Relaxed structures: CoCuAl2

Films of CoCuAl2 with (010) faces were cut to different thicknesses. Each has the bulk's composition, and bare surfaces. Indices refer to the conventional cell of the ordered crystal (Cmmm). On the hexagonal axes of the simpler crystal in which Co and Cu aren't told apart, (010) is of the type {10-10}. The in-plane lattice was held at the bulk's, and all atoms relaxed.

The (010) surface of CoCuAl2 (Cmmm), 5.6 Å film, relaxed in LDA:
16
Lattice="7.9433 0 0 0 4.9161 0 0 0 17.194" pbc="T T F"
Al 0 2.458 6.45
Cu 3.972 0 6.458
Co 0 0 6.595
Al 3.972 2.458 6.628
Al 2.03 0 7.807
Al 5.913 0 7.807
Cu 0 1.229 8.597
Co 3.972 1.229 8.597
Cu 0 3.687 8.597
Co 3.972 3.687 8.597
Al 2.03 2.458 9.387
Al 5.913 2.458 9.387
Al 3.972 0 10.566
Co 0 2.458 10.599
Al 0 0 10.744
Cu 3.972 2.458 10.736

The (010) surface of CoCuAl2 (Cmmm), 9.8 Å film, relaxed in LDA:
28
Lattice="7.9433 0 0 0 4.9161 0 0 0 21.388" pbc="T T F"
Cu 3.972 0 6.447
Al 0 2.458 6.45
Co 0 0 6.564
Al 3.972 2.458 6.666
Al 2.011 0 7.787
Al 5.932 0 7.787
Cu 0 1.234 8.592
Co 3.972 1.183 8.609
Cu 0 3.683 8.592
Co 3.972 3.734 8.609
Al 2.029 2.458 9.274
Al 5.914 2.458 9.274
Al 0 0 10.694
Al 3.972 0 10.694
Co 0 2.458 10.694
Cu 3.972 2.458 10.694
Al 2.029 2.458 12.114
Al 5.914 2.458 12.114
Cu 0 1.234 12.796
Co 3.972 1.183 12.779
Cu 0 3.683 12.796
Co 3.972 3.734 12.779
Al 2.011 0 13.601
Al 5.932 0 13.601
Al 3.972 2.458 14.722
Co 0 0 14.824
Cu 3.972 0 14.941
Al 0 2.458 14.938

The (010) surface of CoCuAl2 (Cmmm), 14.0 Å film, relaxed in LDA:
40
Lattice="7.9433 0 0 0 4.9161 0 0 0 25.5821" pbc="T T F"
Cu 3.972 0 6.434
Al 0 2.458 6.436
Co 0 0 6.55
Al 3.972 2.458 6.689
Al 2.005 0 7.764
Al 5.939 0 7.764
Cu 0 1.233 8.583
Co 3.972 1.158 8.622
Cu 0 3.683 8.583
Co 3.972 3.758 8.622
Al 2.037 2.458 9.262
Al 5.907 2.458 9.262
Al 0 0 10.693
Al 3.972 0 10.745
Co 0 2.458 10.675
Cu 3.972 2.458 10.692
Al 2.016 2.458 12.099
Al 5.928 2.458 12.099
Cu 0 1.229 12.791
Co 3.972 1.229 12.791
Cu 0 3.687 12.791
Co 3.972 3.687 12.791
Al 2.016 0 13.483
Al 5.928 0 13.483
Al 3.972 2.458 14.837
Co 0 0 14.907
Cu 3.972 0 14.89
Al 0 2.458 14.889
Al 2.037 0 16.32
Al 5.907 0 16.32
Cu 0 1.225 16.999
Co 3.972 1.3 16.96
Co 3.972 3.616 16.96
Cu 0 3.691 16.999
Al 2.005 2.458 17.818
Al 5.939 2.458 17.818
Al 3.972 0 18.893
Co 0 2.458 19.032
Al 0 0 19.146
Cu 3.972 2.458 19.148
